Relaxed structures: CaTaNbRu3

In CaTaNbRu3, every Ru atom was replaced by Fe, Co or Ir. Each began in the structure of CaTaNbRu3, and the atoms and the lattice relaxed within its symmetry.

CaTaNbRu3 (I4/mmm), relaxed in PBEsol:
{"group": "I4/mmm", "cell": {"a": 4.463, "c": 20.237}, "sites": [["Ca", "2a", 0, 0, 0], ["Ca", "2b", 0, 0, 0.5], ["Nb", "4e", 0, 0, 0.331], ["Ru", "4d", 0, 0.5, 0.25], ["Ru", "8g", 0, 0.5, 0.1025], ["Ta", "4e", 0, 0, 0.1696]]}

CaTaNbFe3 (I4/mmm), held on the lattice of CaTaNbRu3, spin-polarized, relaxed in PBEsol (doubtful):
{"group": "I4/mmm", "cell": {"a": 4.463, "c": 20.238}, "sites": [["Ca", "2a", 0, 0, 0], ["Ca", "2b", 0, 0, 0.5], ["Fe", "4d", 0, 0.5, 0.25], ["Fe", "8g", 0, 0.5, 0.1131], ["Nb", "4e", 0, 0, 0.3276], ["Ta", "4e", 0, 0, 0.1733]]}
